Relaxed structures: TaNb2Mn3

Films of TaNb2Mn3 with (110) faces were cut to different thicknesses. Each has the bulk's composition, and bare surfaces. The in-plane lattice was held at the bulk's, and all atoms relaxed.

The (110) surface of TaNb2Mn3 (P4/mmm), 4.3 Å film, spin-polarized, relaxed in r2SCAN:
12
Lattice="9.1515 0 0 0 4.3122 0 0 0 15.1402" pbc="T T F"
Nb 3.036 2.156 6.335
Nb 6.115 2.156 6.335
Ta 0 2.156 6.383
Mn 1.518 0 6.683
Mn 4.576 0 6.692
Mn 7.634 0 6.683
Mn 4.576 2.156 8.448
Mn 1.518 2.156 8.457
Mn 7.634 2.156 8.457
Ta 0 0 8.757
Nb 3.036 0 8.805
Nb 6.115 0 8.805

The (110) surface of TaNb2Mn3 (P4/mmm), 4.3 Å film, spin-polarized, relaxed in PBEsol:
12
Lattice="9.0834 0 0 0 4.2805 0 0 0 15.1402" pbc="T T F"
Nb 2.991 2.14 6.446
Nb 6.092 2.14 6.446
Ta 0 2.14 6.496
Mn 1.527 0 6.732
Mn 7.557 0 6.732
Mn 4.542 0 6.775
Mn 1.527 2.14 8.408
Mn 4.542 2.14 8.365
Mn 7.557 2.14 8.408
Ta 0 0 8.644
Nb 2.991 0 8.695
Nb 6.092 0 8.695

The (110) surface of TaNb2Mn3 (P4/mmm), 6.4 Å film, spin-polarized, relaxed in r2SCAN:
18
Lattice="9.1515 0 0 0 4.3122 0 0 0 17.2805" pbc="T T F"
Nb 3.032 2.156 6.275
Nb 6.12 2.156 6.275
Ta 0 2.156 6.374
Mn 1.521 0 6.539
Mn 4.576 0 6.542
Mn 7.631 0 6.539
Ta 0 0 8.64
Nb 3.034 0 8.64
Nb 6.117 0 8.64
Mn 1.514 2.156 8.64
Mn 4.576 2.156 8.64
Mn 7.637 2.156 8.64
Mn 1.521 0 10.741
Mn 4.576 0 10.739
Mn 7.631 0 10.741
Ta 0 2.156 10.907
Nb 3.032 2.156 11.005
Nb 6.12 2.156 11.005

The (110) surface of TaNb2Mn3 (P4/mmm), 6.4 Å film, spin-polarized, relaxed in PBEsol:
18
Lattice="9.0834 0 0 0 4.2805 0 0 0 17.2805" pbc="T T F"
Nb 3.012 2.14 6.438
Nb 6.071 2.14 6.438
Ta 0 2.14 6.486
Mn 1.523 0 6.642
Mn 4.542 0 6.635
Mn 7.561 0 6.642
Ta 0 0 8.64
Nb 3.023 0 8.64
Nb 6.06 0 8.64
Mn 1.509 2.14 8.64
Mn 4.542 2.14 8.64
Mn 7.574 2.14 8.64
Mn 1.523 0 10.639
Mn 4.542 0 10.645
Mn 7.561 0 10.639
Ta 0 2.14 10.794
Nb 3.012 2.14 10.843
Nb 6.071 2.14 10.843

The (110) surface of TaNb2Mn3 (P4/mmm), 8.6 Å film, spin-polarized, relaxed in r2SCAN:
24
Lattice="9.1515 0 0 0 4.3122 0 0 0 19.4207" pbc="T T F"
Nb 3.037 2.156 6.375
Nb 6.114 2.156 6.375
Mn 1.522 0 6.498
Mn 4.576 0 6.476
Mn 7.629 0 6.498
Ta 0 2.156 6.455
Nb 3.051 0 8.645
Nb 6.1 0 8.645
Mn 1.518 2.156 8.591
Mn 4.576 2.156 8.579
Mn 7.634 2.156 8.591
Ta 0 0 8.655
Mn 1.518 0 10.829
Mn 4.576 0 10.842
Mn 7.634 0 10.829
Ta 0 2.156 10.765
Nb 3.051 2.156 10.775
Nb 6.1 2.156 10.775
Mn 1.522 2.156 12.923
Mn 4.576 2.156 12.945
Mn 7.629 2.156 12.923
Ta 0 0 12.966
Nb 3.037 0 13.046
Nb 6.114 0 13.046

The (110) surface of TaNb2Mn3 (P4/mmm), 8.6 Å film, spin-polarized, relaxed in PBEsol:
24
Lattice="9.0834 0 0 0 4.2805 0 0 0 19.4207" pbc="T T F"
Ta 0 2.14 6.504
Nb 3.018 2.14 6.454
Nb 6.065 2.14 6.454
Mn 4.542 0 6.648
Mn 1.522 0 6.654
Mn 7.561 0 6.654
Ta 0 0 8.64
Nb 3.027 0 8.635
Nb 6.057 0 8.635
Mn 1.512 2.14 8.621
Mn 4.542 2.14 8.613
Mn 7.571 2.14 8.621
Mn 1.512 0 10.8
Mn 4.542 0 10.808
Mn 7.571 0 10.8
Ta 0 2.14 10.781
Nb 3.027 2.14 10.786
Nb 6.057 2.14 10.786
Mn 1.522 2.14 12.766
Mn 4.542 2.14 12.773
Mn 7.561 2.14 12.766
Ta 0 0 12.917
Nb 3.018 0 12.967
Nb 6.065 0 12.967
